Relaxed structures: Sn2Ge2SSe3

Sheets with different numbers of (001) layers were taken from layered Sn2Ge2SSe3, stacked as in the bulk. Indices refer to the conventional cell of the ordered crystal (Pm). Each sheet stands free in vacuum, and its atoms and in-plane lattice relaxed.

Sn2Ge2SSe3 (Pm), relaxed in rev-vdW-DF2 (VASP):
{"group": "Pm", "cell": {"a": 4.367, "b": 4.015, "c": 11.371, "beta": 90.98}, "sites": [["Ge", "1a", 0.6256, 0, 0.3771], ["Ge", "1b", 0.3899, 0.5, 0.6313], ["S", "1b", 0.4755, 0.5, 0.8439], ["Se", "1a", 0.5281, 0, 0.1504], ["Se", "1a", 0.995, 0, 0.6382], ["Se", "1b", 0.0162, 0.5, 0.3619], ["Sn", "1a", 0.8816, 0, 0.8762], ["Sn", "1b", 0.088, 0.5, 0.121]]}

A sheet of Sn2Ge2SSe3 (Pm), 1 layer, relaxed in rev-vdW-DF2 (VASP):
8
Lattice="4.0205 0 0 0 4.3704 0 0 0 21.4794" pbc="T T F"
Ge 0 2.602 6.599
Se 2.01 4.334 6.654
Se 0 2.258 9.138
Sn 2.01 0.321 9.394
Sn 0 3.931 12.209
S 2.01 2.14 12.506
Se 0 0.075 14.903
Ge 2.01 1.821 14.899

A sheet of Sn2Ge2SSe3 (Pm), 2 layers, relaxed in rev-vdW-DF2 (VASP):
16
Lattice="4.0147 0 0 0 4.3712 0 0 0 32.848" pbc="T T F"
Ge 0 2.591 6.62
Se 2.007 4.322 6.678
Se 0 2.245 9.162
Sn 2.007 0.306 9.422
Sn 0 3.87 12.211
S 2.007 2.108 12.581
Se 0 0.044 14.907
Ge 2.007 1.77 15.007
Ge 0 2.864 17.852
Se 2.007 0.203 18.026
Se 0 2.489 20.424
Sn 2.007 0.574 20.773
Sn 0 4.128 23.554
S 2.007 2.335 23.845
Ge 2.007 2.017 26.241
Se 0 0.271 26.253
